Relaxed structures: Ti2MoGa2

In Ti2MoGa2, one Ga atom in 12 was replaced by Zn or Ge. All runs used one cell of 30 atoms, in which the atoms and the lattice relaxed.

Ti2MoGa2 (P4/mbm), relaxed in PBEsol:
{"group": "P4/mbm", "cell": {"a": 6.735, "c": 3.382}, "sites": [["Ga", "4h", 0.1275, 0.3725, 0.5], ["Mo", "2b", 0, 0, 0.5], ["Ti", "4g", 0.1768, 0.6768, 0]]}

Ti2MoGa2 (P4/mbm), relaxed in r2SCAN+rVV10:
{"group": "P4/mbm", "cell": {"a": 6.753, "c": 3.403}, "sites": [["Ga", "4h", 0.1271, 0.3729, 0.5], ["Mo", "2b", 0, 0, 0.5], ["Ti", "4g", 0.1771, 0.6771, 0]]}

Ti2MoGa2 (P4/mbm), relaxed in HSE06:
{"group": "P4/mbm", "cell": {"a": 6.748, "c": 3.419}, "sites": [["Ga", "4h", 0.1276, 0.3724, 0.5], ["Mo", "2b", 0, 0, 0.5], ["Ti", "4g", 0.1771, 0.6771, 0]]}

Ti2MoGa2 (P4/mbm), relaxed in HSEsol:
{"group": "P4/mbm", "cell": {"a": 6.698, "c": 3.384}, "sites": [["Ga", "4h", 0.1274, 0.3726, 0.5], ["Mo", "2b", 0, 0, 0.5], ["Ti", "4g", 0.1772, 0.6772, 0]]}

Zn substituting for Ga in Ti2MoGa2 (P4/mbm), 1 in 12, relaxed in r2SCAN:
{"group": "Amm2", "cell": {"a": 10.231, "b": 9.59, "c": 9.568}, "sites": [["Ga", "2a", 0, 0, 0.1252], ["Ga", "4c", 0.3316, 0, 0.8727], ["Ga", "4c", 0.334, 0, 0.1269], ["Ga", "4d", 0, 0.127, 0.4992], ["Ga", "8f", 0.3331, 0.127, 0.5003], ["Mo", "4d", 0, 0.2493, 0.2492], ["Mo", "8f", 0.3332, 0.2499, 0.2501], ["Ti", "2b", 0.5, 0, 0.3233], ["Ti", "2b", 0.5, 0, 0.678], ["Ti", "4c", 0.1646, 0, 0.6774], ["Ti", "4c", 0.1665, 0, 0.3219], ["Ti", "4e", 0.5, 0.1771, 0.9984], ["Ti", "8f", 0.1662, 0.1778, 0.0018], ["Zn", "2a", 0, 0, 0.8739]]}

Zn substituting for Ga in Ti2MoGa2 (P4/mbm), 1 in 12, relaxed in PBEsol:
{"group": "Amm2", "cell": {"a": 10.129, "b": 9.54, "c": 9.518}, "sites": [["Ga", "2a", 0, 0, 0.1256], ["Ga", "4c", 0.3317, 0, 0.8724], ["Ga", "4c", 0.3339, 0, 0.1272], ["Ga", "4d", 0, 0.1272, 0.4992], ["Ga", "8f", 0.3331, 0.1273, 0.5003], ["Mo", "4d", 0, 0.2495, 0.2494], ["Mo", "8f", 0.3331, 0.25, 0.2501], ["Ti", "2b", 0.5, 0, 0.3237], ["Ti", "2b", 0.5, 0, 0.6776], ["Ti", "4c", 0.1648, 0, 0.6771], ["Ti", "4c", 0.1666, 0, 0.3223], ["Ti", "4e", 0.5, 0.1767, 0.9985], ["Ti", "8f", 0.1662, 0.1773, 0.0015], ["Zn", "2a", 0, 0, 0.8737]]}

Zn substituting for Ga in Ti2MoGa2 (P4/mbm), 1 in 12, relaxed in r2SCAN+rVV10:
{"group": "Amm2", "cell": {"a": 10.193, "b": 9.567, "c": 9.545}, "sites": [["Ga", "2a", 0, 0, 0.1251], ["Ga", "4c", 0.3317, 0, 0.8728], ["Ga", "4c", 0.3339, 0, 0.1268], ["Ga", "4d", 0, 0.1269, 0.4993], ["Ga", "8f", 0.333, 0.1269, 0.5003], ["Mo", "4d", 0, 0.2493, 0.2493], ["Mo", "8f", 0.3332, 0.2499, 0.2501], ["Ti", "2b", 0.5, 0, 0.3233], ["Ti", "2b", 0.5, 0, 0.6779], ["Ti", "4c", 0.1647, 0, 0.6776], ["Ti", "4c", 0.1664, 0, 0.3219], ["Ti", "4e", 0.5, 0.1771, 0.9986], ["Ti", "8f", 0.1661, 0.1777, 0.0014], ["Zn", "2a", 0, 0, 0.8739]]}

Zn substituting for Ga in Ti2MoGa2 (P4/mbm), 1 in 12, relaxed in HSE06:
{"group": "Amm2", "cell": {"a": 10.242, "b": 9.563, "c": 9.54}, "sites": [["Ga", "2a", 0, 0, 0.1266], ["Ga", "4c", 0.3296, 0, 0.8718], ["Ga", "4c", 0.3357, 0, 0.1268], ["Ga", "4d", 0, 0.1274, 0.4972], ["Ga", "8f", 0.3334, 0.1274, 0.5002], ["Mo", "4d", 0, 0.2494, 0.2475], ["Mo", "8f", 0.3332, 0.2498, 0.2499], ["Ti", "2b", 0.5, 0, 0.3235], ["Ti", "2b", 0.5, 0, 0.679], ["Ti", "4c", 0.1635, 0, 0.6764], ["Ti", "4c", 0.1677, 0, 0.3211], ["Ti", "4e", 0.5, 0.1769, 0.9947], ["Ti", "8f", 0.1663, 0.1783, 0.0062], ["Zn", "2a", 0, 0, 0.8742]]}

Zn substituting for Ga in Ti2MoGa2 (P4/mbm), 1 in 12, relaxed in HSEsol:
{"group": "Amm2", "cell": {"a": 10.137, "b": 9.492, "c": 9.471}, "sites": [["Ga", "2a", 0, 0, 0.1261], ["Ga", "4c", 0.3303, 0, 0.8722], ["Ga", "4c", 0.3351, 0, 0.1267], ["Ga", "4d", 0, 0.1272, 0.4979], ["Ga", "8f", 0.3333, 0.1272, 0.5002], ["Mo", "4d", 0, 0.2494, 0.2481], ["Mo", "8f", 0.3332, 0.2499, 0.25], ["Ti", "2b", 0.5, 0, 0.3234], ["Ti", "2b", 0.5, 0, 0.6787], ["Ti", "4c", 0.1639, 0, 0.6768], ["Ti", "4c", 0.1673, 0, 0.3212], ["Ti", "4e", 0.5, 0.177, 0.996], ["Ti", "8f", 0.1662, 0.1782, 0.0047], ["Zn", "2a", 0, 0, 0.8742]]}

Ge substituting for Ga in Ti2MoGa2 (P4/mbm), 1 in 12, relaxed in r2SCAN:
{"group": "Amm2", "cell": {"a": 10.254, "b": 9.551, "c": 9.574}, "sites": [["Ga", "2a", 0, 0, 0.1294], ["Ga", "4c", 0.3336, 0, 0.1274], ["Ga", "4c", 0.3364, 0, 0.8726], ["Ga", "4d", 0, 0.1275, 0.5001], ["Ga", "8f", 0.3323, 0.1275, 0.5001], ["Ge", "2a", 0, 0, 0.8725], ["Mo", "4d", 0, 0.249, 0.7502], ["Mo", "8f", 0.3331, 0.2499, 0.7501], ["Ti", "2b", 0.5, 0, 0.324], ["Ti", "2b", 0.5, 0, 0.6748], ["Ti", "4c", 0.1672, 0, 0.3231], ["Ti", "4c", 0.1673, 0, 0.6783], ["Ti", "4e", 0.5, 0.1783, 0.0013], ["Ti", "8f", 0.1667, 0.1754, 0.9982]]}

Ge substituting for Ga in Ti2MoGa2 (P4/mbm), 1 in 12, relaxed in PBEsol:
{"group": "Amm2", "cell": {"a": 10.151, "b": 9.502, "c": 9.526}, "sites": [["Ga", "2a", 0, 0, 0.1297], ["Ga", "4c", 0.3335, 0, 0.1277], ["Ga", "4c", 0.3364, 0, 0.8723], ["Ga", "4d", 0, 0.1278, 0.5002], ["Ga", "8f", 0.3322, 0.1278, 0.5001], ["Ge", "2a", 0, 0, 0.8721], ["Mo", "4d", 0, 0.249, 0.7502], ["Mo", "8f", 0.3332, 0.2499, 0.7501], ["Ti", "2b", 0.5, 0, 0.3242], ["Ti", "2b", 0.5, 0, 0.6745], ["Ti", "4c", 0.1671, 0, 0.3235], ["Ti", "4c", 0.1672, 0, 0.678], ["Ti", "4e", 0.5, 0.178, 0.0014], ["Ti", "8f", 0.1667, 0.175, 0.9981]]}

Ge substituting for Ga in Ti2MoGa2 (P4/mbm), 1 in 12, relaxed in r2SCAN+rVV10:
{"group": "Amm2", "cell": {"a": 10.215, "b": 9.529, "c": 9.551}, "sites": [["Ga", "2a", 0, 0, 0.1292], ["Ga", "4c", 0.3335, 0, 0.1273], ["Ga", "4c", 0.3364, 0, 0.8727], ["Ga", "4d", 0, 0.1274, 0.5001], ["Ga", "8f", 0.3323, 0.1274, 0.5], ["Ge", "2a", 0, 0, 0.8726], ["Mo", "4d", 0, 0.249, 0.7502], ["Mo", "8f", 0.3331, 0.2499, 0.7501], ["Ti", "2b", 0.5, 0, 0.3239], ["Ti", "2b", 0.5, 0, 0.6749], ["Ti", "4c", 0.1671, 0, 0.3231], ["Ti", "4c", 0.1673, 0, 0.6783], ["Ti", "4e", 0.5, 0.1783, 0.0013], ["Ti", "8f", 0.1668, 0.1754, 0.9982]]}

Ge substituting for Ga in Ti2MoGa2 (P4/mbm), 1 in 12, relaxed in HSE06:
{"group": "Amm2", "cell": {"a": 10.258, "b": 9.52, "c": 9.543}, "sites": [["Ga", "2a", 0, 0, 0.1295], ["Ga", "4c", 0.3333, 0, 0.1279], ["Ga", "4c", 0.3371, 0, 0.8722], ["Ga", "4d", 0, 0.128, 0.5004], ["Ga", "8f", 0.3319, 0.1279, 0.5002], ["Ge", "2a", 0, 0, 0.8721], ["Mo", "4d", 0, 0.2487, 0.7505], ["Mo", "8f", 0.3331, 0.2499, 0.7503], ["Ti", "2b", 0.5, 0, 0.3242], ["Ti", "2b", 0.5, 0, 0.6743], ["Ti", "4c", 0.167, 0, 0.323], ["Ti", "4c", 0.1673, 0, 0.6789], ["Ti", "4e", 0.5, 0.1788, 0.0022], ["Ti", "8f", 0.1667, 0.175, 0.997]]}

Ge substituting for Ga in Ti2MoGa2 (P4/mbm), 1 in 12, relaxed in HSEsol:
{"group": "Amm2", "cell": {"a": 10.153, "b": 9.45, "c": 9.474}, "sites": [["Ga", "2a", 0, 0, 0.1294], ["Ga", "4c", 0.3336, 0, 0.1276], ["Ga", "4c", 0.3368, 0, 0.8724], ["Ga", "4d", 0, 0.1278, 0.5002], ["Ga", "8f", 0.332, 0.1277, 0.5002], ["Ge", "2a", 0, 0, 0.8724], ["Mo", "4d", 0, 0.2487, 0.7503], ["Mo", "8f", 0.3331, 0.2499, 0.7502], ["Ti", "2b", 0.5, 0, 0.3242], ["Ti", "2b", 0.5, 0, 0.6745], ["Ti", "4c", 0.1671, 0, 0.3229], ["Ti", "4c", 0.1672, 0, 0.6787], ["Ti", "4e", 0.5, 0.1788, 0.0016], ["Ti", "8f", 0.1667, 0.1751, 0.9977]]}
